Relaxed structures: Mo2S3Se

In Mo2S3Se, every Mo atom was replaced by V, Zr, W or Re. Each began in the structure of Mo2S3Se, and the atoms and the lattice relaxed within its symmetry.

V2S3Se (P-6m2), held on the lattice of Mo2S3Se, spin-polarized, relaxed in PBE+D3(BJ) (VASP):
{"group": "P-6m2", "cell": {"a": 3.179, "c": 24.505}, "sites": [["S", "2g", 0, 0, 0.3164], ["S", "2h", "1/3", "2/3", 0.0603], ["S", "2h", "1/3", "2/3", 0.4397], ["Se", "2g", 0, 0, 0.1896], ["V", "1a", 0, 0, 0], ["V", "1b", 0, 0, 0.5], ["V", "2h", "1/3", "2/3", 0.2582]]}
